Computed properties of RbCdInIBr5 (P1)

This crystal was built from RbCdInBr6 (P312) by replacing 16.7% of the Br by I in an ordered pattern.

Method
The geometry is from r2SCAN (VASP, 450 eV cutoff). Values from the hybrid HSE06 (VASP) and PBEsol (VASP) follow a separate relaxation.

Computing times, on virtual CPUs of a shared Intel Xeon server
Method | k-points | One run
r2SCAN (VASP) | 4×4×3 | 5 min on 2 CPUs
PBEsol (VASP) | 4×4×3 | 4.2 min on 1 CPU
LAK (VASP) | 4×4×3 | 20 min on 1 CPU
HSE06 (VASP) | 2×2×2 | 4.3 min on 16 CPUs
One run is the wall time to compute the 9-atom cell from scratch, at fixed geometry with those k-points, plus any analysis of its bands, orbitals and charges, which differs between methods. Semilocal runs correct the energies, forces and stresses of HSE06 (VASP) for a coarse k-mesh, and a single run's time leaves them out.

The cell's proportions changed by 24% as it relaxed. Spin-orbit coupling is left out of the properties listed below, though the crystal holds I. The formation energy's elemental references include the Br2 molecule and the I2 molecule. The HSE06 k-mesh is coarse, which can put its gap about 0.05 eV off.

Structure
The crystal is triclinic (P1). Its primitive cell in extended XYZ format, in Å:
9
Lattice="6.9757 0.0104 -0.6777 -3.4793 6.2891 0.3232 -0.7242 -0.0189 7.9051" pbc="T T T"
I 2.271 0.06 5.444
Br -1.4 2.198 5.539
Br 2.201 4.036 5.177
Br 4.331 3.853 1.842
Br 3.909 0.048 1.932
Br 0.91 2.352 2.197
Rb 2.906 6.282 -0.121
Cd -0.277 4.214 3.939
In 3.213 2.089 3.576

Stability
At 0 K, PBEsol finds no imaginary vibration at the zone centre, though the machine-learned potential MACE-MPA-0+D3(BJ) finds a vibration that is very soft or unstable.

Properties
Property | r2SCAN | HSE06 | PBEsol
Band gap (eV) | 2.92 | 3.55 | 2.42
Formation energy (eV/atom) | −1.327 | −1.203 | −1.152
Volume per atom (Å³) | 38.22 | 39.07 | 37.25
Mean static permittivity | n/a | n/a | 7.3
Bulk modulus (GPa) | 13 | n/a | 12
Harmonic-mean electron mass (m_e) | 0.629 | 0.548 | 0.513

In r2SCAN the gap is direct; the valence edge is mainly I p and Br p; the conduction edge is mainly In s and Br p.